Monoclinic YAlNb2O8 from first principles

This crystal was derived from YNbO4 (C2/c) by replacing 50% of the Y by Al in an ordered pattern.

The geometry is from r2SCAN (VASP, 520 eV cutoff) under symmetry constraints. Single-point runs followed with the hybrid HSE06 (Quantum ESPRESSO). Values from PBEsol (VASP) and the machine-learned potential SevenNet-0 follow a separate relaxation.

Computing times, on virtual CPUs of a shared Intel Xeon server
Method | k-points | One run
r2SCAN (VASP) | 5×5×6 | not given
PBEsol (VASP) | 5×5×6 | not given
MS2 (VASP) | 5×5×6 | not given
HSE06 (Quantum ESPRESSO) | 3×3×4 | 32 min on 16 CPUs
DD-RSH-CAM (VASP) | 3×3×4 | not given
SevenNet-0 | n/a | under 1 s on 1 CPU
One run is the wall time to compute the 12-atom cell from scratch, at fixed geometry with those k-points, plus any analysis of its bands, orbitals and charges, which differs between methods. One run of DD-RSH-CAM (VASP) leaves out the run for its permittivity.

The HSE06 k-mesh misses a band edge, which was reached by a step of 0.10 eV along the r2SCAN bands.

The crystal is monoclinic (C2). Its primitive cell in extended XYZ format, in Å:
12
Lattice="3.6447 -5.2797 -0.0462 3.6447 5.2797 -0.0462 -3.5221 0 3.4265" pbc="T T T"
O -0.909 2.988 2.919
O 0.77 2.193 0.886
O 2.915 2.988 2.129
O 4.758 2.193 0.735
O 4.164 -0.371 0.487
O -1.089 0.549 2.41
O 1.365 -0.371 1.134
O 3.095 0.549 2.637
Al 2.764 -3.867 0.81
Y 1.003 4.034 2.524
Nb 2.764 1.276 0.81
Nb 1.003 -1.6 2.524

Y has 8 O at 2.21 to 2.47 Å; Al has 4 O at 1.79 to 1.83 Å.

At 0 K, PBEsol finds no imaginary vibration at the zone centre.

Band gap (eV): r2SCAN gives 3.11, HSE06 gives 4.18, PBEsol gives 2.68
Formation energy (eV/atom): r2SCAN gives −3.224, PBEsol gives −3.025, SevenNet-0 gives −2.843
Volume per atom (Å³): r2SCAN gives 10.85, PBEsol gives 10.71, SevenNet-0 gives 11.26
Mean static permittivity: PBEsol gives 30.9
Bulk modulus (GPa): r2SCAN gives 200, PBEsol gives 202, SevenNet-0 gives 169
Mean electronic permittivity: PBEsol gives 5.62

In r2SCAN the gap is direct; the valence edge is mainly O p; the conduction edge is mainly Nb d.